Relaxed structures: Hf5CuPb3

The amount of Ta in Hf5CuPb3 was varied, by putting it in place of one Hf atom (8-fold site) in cells of 36 and 18 atoms. In each cell the atoms and the lattice relaxed.

Hf5CuPb3 (P63/mcm), relaxed in HSE06:
{"group": "P6_3/mcm", "cell": {"a": 8.666, "c": 5.868}, "sites": [["Cu", "2b", 0, 0, 0], ["Hf", "4d", "1/3", "2/3", 0], ["Hf", "6g", 0, 0.2584, 0.25], ["Pb", "6g", 0, 0.3874, 0.75]]}

Hf5CuPb3 (P63/mcm), relaxed in HISS:
{"group": "P6_3/mcm", "cell": {"a": 8.64, "c": 5.858}, "sites": [["Cu", "2b", 0, 0, 0], ["Hf", "4d", "1/3", "2/3", 0], ["Hf", "6g", 0, 0.2591, 0.25], ["Pb", "6g", 0, 0.3874, 0.75]]}

Ta substituting for Hf (8-fold site) in Hf5CuPb3 (P63/mcm), 5% Ta, relaxed in r2SCAN:
{"group": "P312", "cell": {"a": 8.647, "c": 11.671}, "sites": [["Cu", "1a", 0, 0, 0], ["Cu", "1b", 0, 0, 0.5], ["Cu", "2g", 0, 0, 0.2485], ["Hf", "1d", "1/3", "2/3", 0.5], ["Hf", "1e", "2/3", "1/3", 0], ["Hf", "1f", "2/3", "1/3", 0.5], ["Hf", "2h", "1/3", "2/3", 0.2455], ["Hf", "2i", "2/3", "1/3", 0.2493], ["Hf", "6l", 0, 0.2553, 0.6252], ["Hf", "6l", 0.0009, 0.2582, 0.1238], ["Pb", "6l", 0.0007, 0.3885, 0.8764], ["Pb", "6l", 0.0007, 0.3893, 0.3744], ["Ta", "1c", "1/3", "2/3", 0]]}

Ta substituting for Hf (8-fold site) in Hf5CuPb3 (P63/mcm), 5% Ta, relaxed in PBEsol:
{"group": "P312", "cell": {"a": 8.587, "c": 11.582}, "sites": [["Cu", "1a", 0, 0, 0], ["Cu", "1b", 0, 0, 0.5], ["Cu", "2g", 0, 0, 0.2489], ["Hf", "1d", "1/3", "2/3", 0.5], ["Hf", "1e", "2/3", "1/3", 0], ["Hf", "1f", "2/3", "1/3", 0.5], ["Hf", "2h", "1/3", "2/3", 0.2458], ["Hf", "2i", "2/3", "1/3", 0.2493], ["Hf", "6l", 0, 0.2571, 0.6252], ["Hf", "6l", 0.0007, 0.2593, 0.124], ["Pb", "6l", 0.0006, 0.3886, 0.3744], ["Pb", "6l", 0.0009, 0.3881, 0.8765], ["Ta", "1c", "1/3", "2/3", 0]]}

Ta substituting for Hf (8-fold site) in Hf5CuPb3 (P63/mcm), 5% Ta, relaxed in HSE06:
{"group": "P312", "cell": {"a": 8.65, "c": 11.696}, "sites": [["Cu", "1a", 0, 0, 0], ["Cu", "1b", 0, 0, 0.5], ["Cu", "2g", 0, 0, 0.249], ["Hf", "1d", "1/3", "2/3", 0.5], ["Hf", "1e", "2/3", "1/3", 0], ["Hf", "1f", "2/3", "1/3", 0.5], ["Hf", "2h", "1/3", "2/3", 0.2453], ["Hf", "2i", "2/3", "1/3", 0.2493], ["Hf", "6l", 0.0001, 0.2587, 0.6251], ["Hf", "6l", 0.001, 0.2612, 0.1234], ["Pb", "6l", 0.0007, 0.3881, 0.3742], ["Pb", "6l", 0.0007, 0.3875, 0.8765], ["Ta", "1c", "1/3", "2/3", 0]]}

Ta substituting for Hf (8-fold site) in Hf5CuPb3 (P63/mcm), 5% Ta, relaxed in HISS:
{"group": "P312", "cell": {"a": 8.624, "c": 11.676}, "sites": [["Cu", "1a", 0, 0, 0], ["Cu", "1b", 0, 0, 0.5], ["Cu", "2g", 0, 0, 0.2495], ["Hf", "1d", "1/3", "2/3", 0.5], ["Hf", "1e", "2/3", "1/3", 0], ["Hf", "1f", "2/3", "1/3", 0.5], ["Hf", "2h", "1/3", "2/3", 0.2452], ["Hf", "2i", "2/3", "1/3", 0.2494], ["Hf", "6l", 0.0001, 0.2595, 0.625], ["Hf", "6l", 0.0012, 0.2618, 0.1231], ["Pb", "6l", 0.0005, 0.3874, 0.8764], ["Pb", "6l", 0.0007, 0.388, 0.3742], ["Ta", "1c", "1/3", "2/3", 0]]}

Ta substituting for Hf (8-fold site) in Hf5CuPb3 (P63/mcm), 10% Ta, relaxed in r2SCAN:
{"group": "P312", "cell": {"a": 8.633, "c": 5.814}, "sites": [["Cu", "1e", "2/3", "1/3", 0], ["Cu", "1f", "2/3", "1/3", 0.5], ["Hf", "1b", 0, 0, 0.5], ["Hf", "1c", "1/3", "2/3", 0], ["Hf", "1d", "1/3", "2/3", 0.5], ["Hf", "6l", 0.4087, 0.0762, 0.2477], ["Pb", "6l", 0.0545, 0.3319, 0.7515], ["Ta", "1a", 0, 0, 0]]}

Ta substituting for Hf (8-fold site) in Hf5CuPb3 (P63/mcm), 10% Ta, relaxed in PBEsol:
{"group": "P312", "cell": {"a": 8.574, "c": 5.771}, "sites": [["Cu", "1a", 0, 0, 0], ["Cu", "1b", 0, 0, 0.5], ["Hf", "1d", "1/3", "2/3", 0.5], ["Hf", "1e", "2/3", "1/3", 0], ["Hf", "1f", "2/3", "1/3", 0.5], ["Hf", "6l", 0.0006, 0.2593, 0.2483], ["Pb", "6l", 0.0016, 0.3888, 0.7517], ["Ta", "1c", "1/3", "2/3", 0]]}

Ta substituting for Hf (8-fold site) in Hf5CuPb3 (P63/mcm), 10% Ta, relaxed in HSE06:
{"group": "P312", "cell": {"a": 8.635, "c": 5.826}, "sites": [["Cu", "1a", 0, 0, 0], ["Cu", "1b", 0, 0, 0.5], ["Hf", "1d", "1/3", "2/3", 0.5], ["Hf", "1e", "2/3", "1/3", 0], ["Hf", "1f", "2/3", "1/3", 0.5], ["Hf", "6l", 0.0009, 0.2613, 0.2466], ["Pb", "6l", 0.0016, 0.3881, 0.7513], ["Ta", "1c", "1/3", "2/3", 0]]}

Ta substituting for Hf (8-fold site) in Hf5CuPb3 (P63/mcm), 10% Ta, relaxed in HISS:
{"group": "P312", "cell": {"a": 8.61, "c": 5.816}, "sites": [["Cu", "1c", "1/3", "2/3", 0], ["Cu", "1d", "1/3", "2/3", 0.5], ["Hf", "1b", 0, 0, 0.5], ["Hf", "1e", "2/3", "1/3", 0], ["Hf", "1f", "2/3", "1/3", 0.5], ["Hf", "6l", 0.0723, 0.4047, 0.7542], ["Pb", "6l", 0.3319, 0.0531, 0.2491], ["Ta", "1a", 0, 0, 0]]}
